NiVAlO4 (Imma)

The starting structure is that of ZnFeGaO4 (Imma), with Fe replaced by V, Zn replaced by Ni, and Ga replaced by Al.

VASP relaxed the atoms and the lattice in PBE+U, with PBE PAW potentials (O, Al, V_pv, Ni_pv), a 520 eV cutoff, Gaussian smearing of 0.05 eV, U = 3.25 eV on V d, U = 6.2 eV on Ni d and 5×5×5 k-points along the computed cell's own vectors. r2SCAN was run once at that geometry, with no U, from the same starting spins. The spins are collinear and spin–orbit coupling is left out, so no moment has an orbital part. An atom's moment is the part within a sphere round it, so the atoms' moments needn't add up to the cell's. In a test, such moments on V to Ni lay typically 0.2 to 0.4 μB from measured ordered moments. In a test, a search of spin orders like the one below ended with antiparallel spins for three in four known antiferromagnets, and with parallel ones for seven in eight ferromagnets.

Computing times, on virtual CPUs of a shared server
Method | k-points | Work | Runs | Total CPU time
PBE+U (VASP) | 5×5×5 | 1 cell of 14 atoms, relaxed | 8 | 3.6 h
r2SCAN (VASP) | 5×5×5 | 1 cell of 14 atoms, fixed geometry | 1 | 43 min
A total includes any relaxation, mostly from another method's geometry, and further runs for band edges, spin states, other properties or references, whose cells and meshes can differ.

The PBE+U formation energy is against the pure elements, each relaxed by the same method but with no U on V or Ni. It includes the fitted corrections of Wang et al. (2021) that the Materials Project uses: −0.687 eV for each O, −1.700 eV for each V and −2.541 eV for each Ni. In a test on known compounds, such values lay typically 0.05 eV per atom from measured enthalpies, and over 0.18 in one case of ten. It doesn't show whether the crystal is stable against other compounds.

Property | Method and value
Net spin moment of the 14-atom cell | PBE+U gives 0.00 μB, r2SCAN gives 0.00 μB
Formation energy | PBE+U gives −2.461 eV/atom
Volume | PBE+U gives 10.42 Å³ per atom

In PBE+U the state given has antiparallel spins that cancel, and a gap at the computed k-points. Its spins started with sizes of 3 μB on V and 3 μB on Ni. The crystal was first relaxed from a start with parallel spins, and two other patterns of signs were then tried at that geometry. The lower lay 29 meV per atom of Ni or V below the first state, so it was relaxed in its turn and is the one given. The first had parallel spins, with a net moment of 8.00 μB for this cell. An order that wasn't tried may lie lower. The relaxation kept the symmetry of the atoms and their starting spins. Any distortions of under 0.02 Å were then averaged out.

The crystal is orthorhombic (Imma). Its 14-atom cell in POSCAR format:
NiVAlO4
1.0
-2.89 3.0244 4.1725
2.89 -3.0244 4.1725
2.89 3.0244 -4.1725
O Al V Ni
8 2 2 2
Direct
0.2662 0.7497 0.9835
0.2662 0.2828 0.5165
0.7338 0.2503 0.0165
0.7338 0.7172 0.4835
0.2852 0.7469 0.5383
0.7086 0.7469 0.9617
0.7148 0.2531 0.4617
0.2914 0.2531 0.0383
0.5 0.5 0.5
0.5 0 0
0.5 0.5 0
0 0.5 0.5
0.1171 0.8671 0.25
0.8829 0.1329 0.75

Spin moments in μB, in the same order of atoms:
PBE+U: −0.05 −0.05 −0.05 −0.05 −0.01 −0.01 −0.01 −0.01 0.00 0.00 1.87 1.87 −1.79 −1.79
r2SCAN: −0.08 −0.08 −0.08 −0.08 −0.02 −0.02 −0.02 −0.02 0.00 0.00 1.77 1.77 −1.62 −1.62